Relaxed structures: Ca2WMoO8

A uniaxial stress strained Ca2WMoO8 along [010]. Positive strain is tensile. Indices refer to the conventional cell of the ordered crystal (C2). The atoms and the rest of the lattice relaxed, so that the only stress is the imposed one.

Ca2WMoO8 (C2), -1.2% uniaxial strain along [010], relaxed in PBE (VASP):
{"group": "C2", "cell": {"a": 11.46, "b": 6.483, "c": 4.99, "beta": 113.23}, "sites": [["Ca", "4c", 0.2347, 0.3412, 0.673], ["Mo", "2a", 0, 0.1526, 0], ["O", "4c", 0.0979, 0.8939, 0.8897], ["O", "4c", 0.1063, 0.0697, 0.3938], ["O", "4c", 0.1117, 0.3197, 0.9543], ["O", "4c", 0.1169, 0.6418, 0.4639], ["W", "2b", 0, 0.815, 0.5]]}

Ca2WMoO8 (C2), -2.4% uniaxial strain along [010], relaxed in PBE (VASP):
{"group": "C2", "cell": {"a": 11.475, "b": 6.405, "c": 5.009, "beta": 113.03}, "sites": [["Ca", "4c", 0.2361, 0.3386, 0.6776], ["Mo", "2a", 0, 0.1549, 0], ["O", "4c", 0.0977, 0.8936, 0.8877], ["O", "4c", 0.1059, 0.0707, 0.3918], ["O", "4c", 0.1119, 0.3236, 0.9551], ["O", "4c", 0.1167, 0.639, 0.4637], ["W", "2b", 0, 0.8142, 0.5]]}

Ca2WMoO8 (C2), -3.6% uniaxial strain along [010], relaxed in PBE (VASP):
{"group": "C2", "cell": {"a": 11.488, "b": 6.326, "c": 5.029, "beta": 112.83}, "sites": [["Ca", "4c", 0.2375, 0.3358, 0.6823], ["Mo", "2a", 0, 0.1573, 0], ["O", "4c", 0.0976, 0.8935, 0.8857], ["O", "4c", 0.1055, 0.0716, 0.3898], ["O", "4c", 0.112, 0.3277, 0.9559], ["O", "4c", 0.1166, 0.6361, 0.4635], ["W", "2b", 0, 0.8133, 0.5]]}

Ca2WMoO8 (C2), -3.6% uniaxial strain along [010], other dimensions held, relaxed in PBE (VASP):
{"group": "C2", "cell": {"a": 11.444, "b": 6.326, "c": 4.971, "beta": 113.45}, "sites": [["Ca", "4c", 0.2363, 0.3363, 0.6778], ["Mo", "2a", 0, 0.1582, 0], ["O", "4c", 0.0985, 0.894, 0.89], ["O", "4c", 0.1058, 0.0706, 0.3945], ["O", "4c", 0.1131, 0.3288, 0.9595], ["O", "4c", 0.1167, 0.6352, 0.4621], ["W", "2b", 0, 0.8118, 0.5]]}
